Crystal record: Pt3Cd3In2 (Pmm2)

Pt3Cd3In2 was derived from Pt3Cd3Sn2 (Pmm2; itself made from Ag3Sn by substitution) by replacing Sn by Ge, then replacing Ge by In.

Method
We optimised the atoms and lattice with plane-wave PBEsol in VASP, keeping the symmetry. For comparison we relaxed it with the machine-learned potential PET-OMAD-S.

Computing times, on virtual CPUs of a shared server
Method | k-points | One run
PBEsol (VASP) | 9×5×7 | 5.4 min on 1 CPU
PET-OMAD-S | n/a | under 1 s on 1 CPU
One run is the wall time to compute the 8-atom cell from scratch, at fixed geometry with those k-points, plus any analysis of its bands, orbitals and charges, which differs between methods.

The cell's proportions changed by 31% as it relaxed. A machine-learned potential finds that this structure, once disturbed, distorts and gains at least 36 meV per atom. The density of states is a broadened average over interpolated bands, and can be 20% or more from the value at the Fermi level itself.

Properties
Property | PBEsol | PET-OMAD-S
Formation energy (eV/atom) | −0.194 | −0.193
Volume per atom (Å³) | 17.97 | 17.81
Bulk modulus (GPa) | n/a | 120
Density of states at E_F (states/eV per atom) | 0.33 | n/a

It has no band gap in PBEsol.

Stability
At 0 K, PET-OMAD-S finds no imaginary vibration in a supercell of 64 atoms.

Structure
The crystal is orthorhombic (Pmm2). Its primitive cell in POSCAR format:
Pt3Cd3In2
1.0
4.5349 0 0
0 5.8938 0
0 0 5.3778
Cd In Pt
3 2 3
Direct
0 0.5 0.3086
0 0.2433 0.8456
0 0.7567 0.8456
0 0 0.3452
0.5 0.5 0.6505
0.5 0 0.6657
0.5 0.2416 0.1694
0.5 0.7584 0.1694